Relaxed structures: MoReSe4

Hydrostatic pressure was applied to MoReSe4. The atoms and the lattice relaxed at each pressure.

MoReSe4 (P-6m2), at 1.5 GPa, relaxed in PBE+D3(BJ) (GPAW):
{"group": "P-6m2", "cell": {"a": 3.232, "c": 12.473}, "sites": [["Mo", "1f", "2/3", "1/3", 0.5], ["Re", "1c", "1/3", "2/3", 0], ["Se", "2h", "1/3", "2/3", 0.3646], ["Se", "2i", "2/3", "1/3", 0.1361]]}

MoReSe4 (P-6m2), at 3 GPa, relaxed in PBE+D3(BJ) (GPAW):
{"group": "P-6m2", "cell": {"a": 3.214, "c": 12.351}, "sites": [["Mo", "1f", "2/3", "1/3", 0.5], ["Re", "1c", "1/3", "2/3", 0], ["Se", "2h", "1/3", "2/3", 0.363], ["Se", "2i", "2/3", "1/3", 0.1379]]}

MoReSe4 (P-6m2), at 6 GPa, relaxed in PBE+D3(BJ) (GPAW):
{"group": "P-6m2", "cell": {"a": 3.179, "c": 12.175}, "sites": [["Mo", "1f", "2/3", "1/3", 0.5], ["Re", "1c", "1/3", "2/3", 0], ["Se", "2h", "1/3", "2/3", 0.3605], ["Se", "2i", "2/3", "1/3", 0.141]]}
